Relaxed structures: Nb5MoC3N3

In Nb5MoC3N3, every N atom was replaced by B, O, P or As. Each began in the structure of Nb5MoC3N3, and the atoms and the lattice relaxed within its symmetry.

Nb5MoC3B3 (P3m1), relaxed in PBE (VASP):
{"group": "P3m1", "cell": {"a": 3.265, "c": 15.066}, "sites": [["B", "1a", 0, 0, 0.335], ["B", "1a", 0, 0, 0.6799], ["B", "1a", 0, 0, 0.8192], ["C", "1a", 0, 0, 0.1664], ["C", "1a", 0, 0, 0.5046], ["C", "1a", 0, 0, 0.995], ["Mo", "1b", "1/3", "2/3", 0.7497], ["Nb", "1b", "1/3", "2/3", 0.0817], ["Nb", "1b", "1/3", "2/3", 0.422], ["Nb", "1c", "2/3", "1/3", 0.2475], ["Nb", "1c", "2/3", "1/3", 0.583], ["Nb", "1c", "2/3", "1/3", 0.916]]}

Nb5MoC3P3 (P3m1), unstable to distortion according to a learned potential, relaxed in PBE (VASP):
{"group": "P3m1", "cell": {"a": 3.175, "c": 18.514}, "sites": [["C", "1a", 0, 0, 0.0133], ["C", "1a", 0, 0, 0.1598], ["C", "1a", 0, 0, 0.4934], ["Mo", "1b", "1/3", "2/3", 0.7539], ["Nb", "1b", "1/3", "2/3", 0.0867], ["Nb", "1b", "1/3", "2/3", 0.4253], ["Nb", "1c", "2/3", "1/3", 0.2242], ["Nb", "1c", "2/3", "1/3", 0.5603], ["Nb", "1c", "2/3", "1/3", 0.9497], ["P", "1a", 0, 0, 0.3251], ["P", "1a", 0, 0, 0.665], ["P", "1a", 0, 0, 0.8431]]}

Nb5MoC3As3 (P3m1), unstable to distortion according to a learned potential, relaxed in PBE (VASP):
{"group": "P3m1", "cell": {"a": 3.204, "c": 19.231}, "sites": [["As", "1a", 0, 0, 0.3225], ["As", "1a", 0, 0, 0.6628], ["As", "1a", 0, 0, 0.8483], ["C", "1a", 0, 0, 0.0173], ["C", "1a", 0, 0, 0.1578], ["C", "1a", 0, 0, 0.4912], ["Mo", "1b", "1/3", "2/3", 0.7555], ["Nb", "1b", "1/3", "2/3", 0.0876], ["Nb", "1b", "1/3", "2/3", 0.4275], ["Nb", "1c", "2/3", "1/3", 0.2171], ["Nb", "1c", "2/3", "1/3", 0.5543], ["Nb", "1c", "2/3", "1/3", 0.958]]}

Nb5MoC3O3 (P3m1), held on the lattice of Nb5MoC3N3, relaxed in r2SCAN (VASP):
{"group": "P3m1", "cell": {"a": 3.013, "c": 16.503}, "sites": [["C", "1a", 0, 0, 0.0013], ["C", "1a", 0, 0, 0.1678], ["C", "1a", 0, 0, 0.4967], ["Mo", "1b", "1/3", "2/3", 0.7605], ["Nb", "1b", "1/3", "2/3", 0.0845], ["Nb", "1b", "1/3", "2/3", 0.4186], ["Nb", "1c", "2/3", "1/3", 0.2429], ["Nb", "1c", "2/3", "1/3", 0.5757], ["Nb", "1c", "2/3", "1/3", 0.9264], ["O", "1a", 0, 0, 0.3312], ["O", "1a", 0, 0, 0.6576], ["O", "1a", 0, 0, 0.8369]]}

Nb5MoC3O3 (P3m1), held on the lattice of Nb5MoC3N3, relaxed in PBE (VASP):
{"group": "P3m1", "cell": {"a": 3.022, "c": 16.473}, "sites": [["C", "1a", 0, 0, 0.0016], ["C", "1a", 0, 0, 0.1677], ["C", "1a", 0, 0, 0.4962], ["Mo", "1b", "1/3", "2/3", 0.7623], ["Nb", "1b", "1/3", "2/3", 0.0845], ["Nb", "1b", "1/3", "2/3", 0.4185], ["Nb", "1c", "2/3", "1/3", 0.2425], ["Nb", "1c", "2/3", "1/3", 0.575], ["Nb", "1c", "2/3", "1/3", 0.9269], ["O", "1a", 0, 0, 0.3309], ["O", "1a", 0, 0, 0.6564], ["O", "1a", 0, 0, 0.8373]]}
